Relaxed structures: CoFe

Films of CoFe with (110) faces were cut to different thicknesses. Each has the bulk's composition, and bare surfaces. The in-plane lattice was held at the bulk's, and all atoms relaxed.

The (110) surface of CoFe (Pm-3m), 4.0 Å film, spin-polarized, relaxed in PBE:
4
Lattice="2.8452 0 0 0 4.0238 0 0 0 15.0119" pbc="T T F"
Fe 0 2.012 6.503
Co 1.423 0 6.617
Co 1.423 2.012 8.395
Fe 0 0 8.509

The (110) surface of CoFe (Pm-3m), 8.0 Å film, spin-polarized, relaxed in PBE:
8
Lattice="2.8452 0 0 0 4.0238 0 0 0 19.0357" pbc="T T F"
Fe 0 2.012 6.478
Co 1.423 0 6.611
Fe 0 0 8.505
Co 1.423 2.012 8.501
Co 1.423 0 10.535
Fe 0 2.012 10.531
Co 1.423 2.012 12.425
Fe 0 0 12.558

The (110) surface of CoFe (Pm-3m), 12.1 Å film, spin-polarized, relaxed in PBE:
12
Lattice="2.8452 0 0 0 4.0238 0 0 0 23.0595" pbc="T T F"
Fe 0 2.012 6.473
Co 1.423 0 6.619
Fe 0 0 8.503
Co 1.423 2.012 8.509
Co 1.423 0 10.53
Fe 0 2.012 10.522
Fe 0 0 12.537
Co 1.423 2.012 12.53
Co 1.423 0 14.55
Fe 0 2.012 14.556
Co 1.423 2.012 16.44
Fe 0 0 16.586

The (110) surface of CoFe (Pm-3m), 16.1 Å film, spin-polarized, relaxed in PBE:
16
Lattice="2.8452 0 0 0 4.0238 0 0 0 27.0833" pbc="T T F"
Fe 0 2.012 6.473
Co 1.423 0 6.618
Fe 0 0 8.502
Co 1.423 2.012 8.512
Co 1.423 0 10.531
Fe 0 2.012 10.522
Fe 0 0 12.537
Co 1.423 2.012 12.535
Co 1.423 0 14.548
Fe 0 2.012 14.547
Fe 0 0 16.561
Co 1.423 2.012 16.553
Co 1.423 0 18.571
Fe 0 2.012 18.582
Co 1.423 2.012 20.465
Fe 0 0 20.61
